Relaxed structures: Mg3CdTe4

Shear strain was applied to Mg3CdTe4 between [001] and [110]. The strain is the decrease of the right angle between them, in hundredths of a radian. Only the atoms relaxed in the strained cells.

Mg3CdTe4 (P-43m), relaxed in PBE (VASP):
{"group": "P-43m", "cell": {"a": 6.535}, "sites": [["Cd", "1b", 0.5, 0.5, 0.5], ["Mg", "3d", 0, 0, 0.5], ["Te", "4e", 0.2466, 0.2466, 0.7534]]}

Mg3CdTe4 (P-43m), +1.12% shear strain between [001] and [110], relaxed in PBE (VASP):
{"group": "Cm", "cell": {"a": 9.242, "b": 9.242, "c": 6.535, "beta": 90.64}, "sites": [["Cd", "2a", 0.4993, 0, 0], ["Mg", "2a", 0.4993, 0.5, 0], ["Mg", "4b", 0.2493, 0.25, 0.5], ["Te", "2a", 0.2474, 0, 0.2533], ["Te", "2a", 0.2541, 0.5, 0.2535], ["Te", "4b", 0.0007, 0.2466, 0.7467]]}

Mg3CdTe4 (P-43m), +2.25% shear strain between [001] and [110], relaxed in PBE (VASP):
{"group": "Cm", "cell": {"a": 9.242, "b": 9.242, "c": 6.535, "beta": 91.29}, "sites": [["Cd", "2a", 0.0015, 0.5, 0], ["Mg", "2a", 0.0014, 0, 0.0001], ["Mg", "4b", 0.2515, 0.25, 0.5001], ["Te", "2a", 0.245, 0, 0.7464], ["Te", "2a", 0.2518, 0.5, 0.7468], ["Te", "4b", 0.4987, 0.2533, 0.2533]]}

Mg3CdTe4 (P-43m), +3.38% shear strain between [001] and [110], relaxed in PBE (VASP):
{"group": "Cm", "cell": {"a": 9.243, "b": 9.242, "c": 6.536, "beta": 91.94}, "sites": [["Cd", "2a", 0.0022, 0.5, 0], ["Mg", "2a", 0.0022, 0, 0.0002], ["Mg", "4b", 0.2522, 0.25, 0.5001], ["Te", "2a", 0.2442, 0, 0.7462], ["Te", "2a", 0.251, 0.5, 0.7469], ["Te", "4b", 0.498, 0.2533, 0.2532]]}
